Relaxed structures: Ta2NbMoSe8

In Ta2NbMoSe8, one Se atom in 16 (site 4 of 4) was replaced by P or Br. All runs used one cell of 24 atoms, in which the atoms and the lattice relaxed.

Ta2NbMoSe8 (Imm2), relaxed in r2SCAN+D3(BJ):
{"group": "Imm2", "cell": {"a": 3.419, "b": 25.799, "c": 5.923}, "sites": [["Mo", "2a", 0, 0, 0.337], ["Nb", "2b", 0, 0.5, 0.3274], ["Se", "4d", 0, 0.0644, 0.6622], ["Se", "4d", 0, 0.1853, 0.3336], ["Se", "4d", 0, 0.3147, 0.3338], ["Se", "4d", 0, 0.4373, 0.6709], ["Ta", "4d", 0, 0.25, 0.6671]]}

Ta2NbMoSe8 (Imm2), relaxed in rVV10:
{"group": "Imm2", "cell": {"a": 3.468, "b": 26.026, "c": 6.008}, "sites": [["Mo", "2a", 0, 0, 0.6643], ["Nb", "2b", 0, 0.5, 0.6722], ["Se", "4d", 0, 0.065, 0.3382], ["Se", "4d", 0, 0.1846, 0.6657], ["Se", "4d", 0, 0.3154, 0.6654], ["Se", "4d", 0, 0.4365, 0.3301], ["Ta", "4d", 0, 0.25, 0.3322]]}

Ta2NbMoSe8 (Imm2), relaxed in HSE06+D3(BJ):
{"group": "Imm2", "cell": {"a": 3.355, "b": 24.784, "c": 5.813}, "sites": [["Mo", "2b", 0, 0.5, 0.6624], ["Nb", "2a", 0, 0, 0.6748], ["Se", "4d", 0, 0.065, 0.3297], ["Se", "4d", 0, 0.1824, 0.6655], ["Se", "4d", 0, 0.3177, 0.6659], ["Se", "4d", 0, 0.4329, 0.3383], ["Ta", "4d", 0, 0.2499, 0.3321]]}

P substituting for Se (site 4 of 4) in Ta2NbMoSe8 (Imm2), 1 in 16, relaxed in r2SCAN+D3(BJ):
24
Lattice="-6.8459 0.0027 0.0016 -3.4243 -0.007 5.932 1.7057 12.842 2.9479" pbc="T T T"
Se -1.706 1.686 0.94
Se -5.131 1.614 0.951
Se -3.434 4.736 1.996
Se -0.004 4.827 1.98
Se -0.005 8.033 1.983
Se -3.43 8.124 2.008
Se -0.003 11.086 3.886
P -3.426 11.525 3.88
Se -6.82 1.594 3.98
Se -3.443 1.59 3.98
Ta -6.862 6.427 4.044
Ta -3.421 6.415 3.955
Se -5.128 4.748 4.94
Se -1.733 4.734 4.943
Se -5.121 8.102 4.944
Se -1.737 8.113 4.945
Nb -5.223 12.803 4.897
Nb -1.628 12.802 4.896
Ta -8.484 6.425 6.884
Ta -5.222 6.422 6.895
Se -5.106 11.177 6.921
Se -1.749 11.177 6.921
Mo -6.848 12.788 7.836
Mo -3.428 12.795 7.935

P substituting for Se (site 4 of 4) in Ta2NbMoSe8 (Imm2), 1 in 16, relaxed in rVV10:
24
Lattice="-6.9451 -0.0018 0.0021 -3.4744 -0.02 6.015 1.7386 12.9574 2.9657" pbc="T T T"
Se -5.207 1.644 0.973
Se -1.732 1.713 0.959
Se -3.48 4.753 2.002
Se 0.003 4.831 1.989
Se -0.001 8.128 1.996
Se -3.477 8.204 2.02
Se 0.006 11.175 3.916
P -3.467 11.634 3.917
Se -6.922 1.623 4.039
Se -3.493 1.621 4.039
Ta -3.462 6.46 3.994
Ta -6.961 6.47 4.065
Se -1.749 4.746 4.997
Se -5.202 4.763 4.994
Se -5.197 8.171 5.003
Se -1.755 8.19 5.004
Nb -5.29 12.912 4.955
Nb -1.644 12.913 4.952
Ta -8.62 6.462 6.974
Ta -5.276 6.459 6.99
Se -5.175 11.246 6.996
Se -1.762 11.249 6.995
Mo -6.939 12.895 7.921
Mo -3.471 12.901 8.016

P substituting for Se (site 4 of 4) in Ta2NbMoSe8 (Imm2), 1 in 16, relaxed in HSE06+D3(BJ):
24
Lattice="-6.7172 0.0058 0.0014 -3.3598 -0.0112 5.8237 1.6677 12.3439 2.881" pbc="T T T"
Se -5.033 1.604 0.929
Se -1.671 1.696 0.926
Se -0.008 4.587 1.941
Se -0.008 7.779 1.945
Se -3.375 4.483 1.961
Se -3.369 7.888 1.981
Se -0.009 10.583 3.794
P -3.367 11 3.783
Se -6.689 1.589 3.903
Se -3.378 1.582 3.903
Ta -3.361 6.161 3.887
Ta -6.734 6.18 3.978
Se -5.033 4.487 4.845
Se -1.709 4.471 4.848
Nb -5.135 12.305 4.78
Nb -1.596 12.303 4.778
Se -5.022 7.865 4.851
Se -1.715 7.873 4.851
Ta -8.324 6.177 6.75
Ta -5.133 6.172 6.76
Se -5.01 10.69 6.777
Se -1.727 10.69 6.777
Mo -6.724 12.29 7.677
Mo -3.369 12.301 7.786

Br substituting for Se (site 4 of 4) in Ta2NbMoSe8 (Imm2), 1 in 16, relaxed in r2SCAN+D3(BJ):
24
Lattice="-6.8261 0.0022 -0.0051 -3.4087 0.0058 5.924 1.7045 12.9293 2.9746" pbc="T T T"
Se -5.119 1.626 0.96
Se -1.707 1.69 0.971
Nb -6.866 0.024 1.974
Nb -3.375 0.023 1.977
Se 0.011 4.746 1.977
Se -3.425 4.785 1.968
Se -3.422 8.13 1.961
Se 0.011 8.167 1.973
Ta -6.88 6.459 3.886
Ta -3.354 6.46 3.922
Br -3.417 11.222 3.934
Se -0.002 11.282 3.931
Se -6.832 1.655 3.969
Se -3.402 1.654 3.971
Mo -8.53 0.017 4.909
Se -5.122 4.846 4.944
Se -5.123 8.073 4.944
Mo -5.118 0.033 4.951
Se -1.699 4.786 4.96
Se -1.695 8.134 4.959
Ta -8.559 6.463 6.929
Se -5.112 11.323 6.943
Se -1.714 11.322 6.947
Ta -5.086 6.46 6.995

Br substituting for Se (site 4 of 4) in Ta2NbMoSe8 (Imm2), 1 in 16, relaxed in rVV10:
24
Lattice="-6.9238 -0.0004 -0.0002 -3.4618 0.0042 6.0058 1.7318 13.0477 3.0124" pbc="T T T"
Se -5.193 1.654 0.976
Se -1.731 1.721 0.987
Nb -6.965 0.019 2.007
Nb -3.421 0.02 2.007
Se -3.463 4.82 2.007
Se 0.002 4.797 2.011
Se -3.462 8.213 1.999
Se 0 8.236 2.007
Se -6.932 1.686 4.024
Se -3.453 1.687 4.024
Ta -6.926 6.517 3.99
Ta -3.459 6.52 4.01
Br -3.461 11.308 3.988
Se 0.001 11.364 3.982
Mo -8.655 0.011 4.974
Mo -5.192 0.029 5.017
Se -5.195 4.823 5.012
Se -1.728 4.82 5.014
Se -5.198 8.215 5.015
Se -1.725 8.219 5.015
Ta -8.672 6.519 7.021
Ta -5.174 6.518 7.024
Se -5.183 11.4 7.037
Se -1.738 11.4 7.037

Br substituting for Se (site 4 of 4) in Ta2NbMoSe8 (Imm2), 1 in 16, relaxed in r2SCAN+rVV10:
24
Lattice="-6.8336 0.002 -0.0046 -3.4129 0.0051 5.9303 1.7066 12.9941 2.9762" pbc="T T T"
Se -5.125 1.628 0.96
Se -1.709 1.692 0.971
Nb -6.873 0.024 1.975
Nb -3.378 0.022 1.977
Se -3.428 4.815 1.971
Se 0.011 4.779 1.98
Se -3.426 8.165 1.965
Se 0.011 8.2 1.977
Ta -6.888 6.492 3.893
Ta -3.359 6.492 3.927
Br -3.421 11.285 3.935
Se -0.002 11.344 3.931
Se -6.839 1.657 3.972
Se -3.406 1.656 3.974
Mo -8.539 0.016 4.913
Se -5.128 4.877 4.95
Mo -5.123 0.032 4.954
Se -1.701 4.816 4.966
Se -5.128 8.107 4.95
Se -1.698 8.168 4.965
Ta -8.567 6.495 6.937
Se -5.117 11.384 6.948
Ta -5.094 6.492 7.004
Se -1.716 11.384 6.951

Br substituting for Se (site 4 of 4) in Ta2NbMoSe8 (Imm2), 1 in 16, relaxed in HSE06+D3(BJ):
24
Lattice="-6.6942 0.0007 -0.0014 -3.3459 0.0045 5.8152 1.6727 12.4391 2.9173" pbc="T T T"
Se -5.021 1.631 0.944
Se -1.675 1.695 0.95
Nb -6.741 0.023 1.937
Nb -3.302 0.021 1.938
Se -3.361 4.508 1.93
Se 0.016 4.493 1.931
Se -3.359 7.913 1.919
Se 0.014 7.927 1.929
Ta -6.749 6.211 3.813
Ta -3.288 6.214 3.822
Se -6.697 1.648 3.901
Se -3.344 1.647 3.901
Br -3.351 10.758 3.859
Se -0.001 10.779 3.857
Mo -8.367 0.016 4.82
Mo -5.021 0.025 4.868
Se -1.671 4.54 4.874
Se -5.021 4.607 4.857
Se -5.023 7.816 4.859
Se -1.667 7.885 4.874
Ta -8.379 6.215 6.823
Se -5.011 10.831 6.815
Se -1.685 10.832 6.817
Ta -5.01 6.212 6.885
